Relaxed structures: Ba2ZrSnO6

In Ba2ZrSnO6, one Sn atom in 4 was replaced by Ga or In. All runs used one cell of 40 atoms, in which the atoms and the lattice relaxed.

Ga substituting for Sn in Ba2ZrSnO6 (P4/mmm), 1 in 4, spin-polarized, relaxed in PBEsol (VASP):
{"group": "I4/mmm", "cell": {"a": 8.333, "c": 16.476}, "sites": [["Ba", "16m", 0.2465, 0.2465, 0.1215], ["Ga", "2a", 0, 0, 0], ["O", "4e", 0, 0, 0.1201], ["O", "4e", 0, 0, 0.3753], ["O", "8g", 0, 0.5, 0.1241], ["O", "8i", 0, 0.2487, 0], ["O", "8j", 0, 0.2496, 0.5], ["O", "16n", 0, 0.25, 0.2481], ["Sn", "2b", 0, 0, 0.5], ["Sn", "4c", 0, 0.5, 0], ["Zr", "4d", 0, 0.5, 0.25], ["Zr", "4e", 0, 0, 0.2486]]}

In substituting for Sn in Ba2ZrSnO6 (P4/mmm), 1 in 4, spin-polarized, relaxed in PBEsol (VASP):
{"group": "I4/mmm", "cell": {"a": 8.375, "c": 16.641}, "sites": [["Ba", "16m", 0.2484, 0.2484, 0.1225], ["In", "2a", 0, 0, 0], ["O", "4e", 0, 0, 0.1279], ["O", "4e", 0, 0, 0.3769], ["O", "8g", 0, 0.5, 0.1247], ["O", "8i", 0, 0.2574, 0], ["O", "8j", 0, 0.2489, 0.5], ["O", "16n", 0, 0.2503, 0.2513], ["Sn", "2b", 0, 0, 0.5], ["Sn", "4c", 0, 0.5, 0], ["Zr", "4d", 0, 0.5, 0.25], ["Zr", "4e", 0, 0, 0.2508]]}
